Relaxed structures: TaWTe4

In TaWTe4, one W atom in 4 was replaced by Ga, Nb or Sb. All runs used one cell of 24 atoms, in which the atoms and the lattice relaxed.

Ga substituting for W in TaWTe4 (P-6m2), 1 in 4, relaxed in rev-vdW-DF2 (VASP):
{"group": "P-6m2", "cell": {"a": 7.405, "c": 13.329}, "sites": [["Ga", "1a", 0, 0, 0], ["Ta", "1b", 0, 0, 0.5], ["Ta", "3k", 0.0192, 0.5096, 0.5], ["Te", "2h", "1/3", "2/3", 0.3551], ["Te", "2i", "2/3", "1/3", 0.1293], ["Te", "6n", 0.1712, 0.3424, 0.1326], ["Te", "6n", 0.3358, 0.1679, 0.3667], ["W", "3j", 0.0065, 0.5032, 0]]}

Nb substituting for W in TaWTe4 (P-6m2), 1 in 4, relaxed in rev-vdW-DF2 (VASP):
{"group": "P-6m2", "cell": {"a": 7.293, "c": 13.606}, "sites": [["Nb", "1a", 0, 0, 0], ["Ta", "1b", 0, 0, 0.5], ["Ta", "3k", 0.5114, 0.0229, 0.5], ["Te", "2h", "1/3", "2/3", 0.3745], ["Te", "2i", "2/3", "1/3", 0.1266], ["Te", "6n", 0.1686, 0.3373, 0.1326], ["Te", "6n", 0.3315, 0.1657, 0.3621], ["W", "3j", 0.0079, 0.5039, 0]]}

Sb substituting for W in TaWTe4 (P-6m2), 1 in 4, relaxed in rev-vdW-DF2 (VASP):
{"group": "Amm2", "cell": {"a": 13.607, "b": 7.484, "c": 12.694}, "sites": [["Sb", "2b", 0.5, 0, 0.2708], ["Ta", "2a", 0, 0, 0.339], ["Ta", "2a", 0, 0, 0.8518], ["Ta", "4d", 0, 0.2314, 0.0841], ["Te", "4c", 0.123, 0, 0.6718], ["Te", "4c", 0.1367, 0, 0.1727], ["Te", "4c", 0.3714, 0, 0.4968], ["Te", "4c", 0.3861, 0, 0.9969], ["Te", "8f", 0.1362, 0.2487, 0.4222], ["Te", "8f", 0.3513, 0.224, 0.7447], ["W", "2b", 0.5, 0, 0.8029], ["W", "4e", 0.5, 0.2182, 0.5973]]}
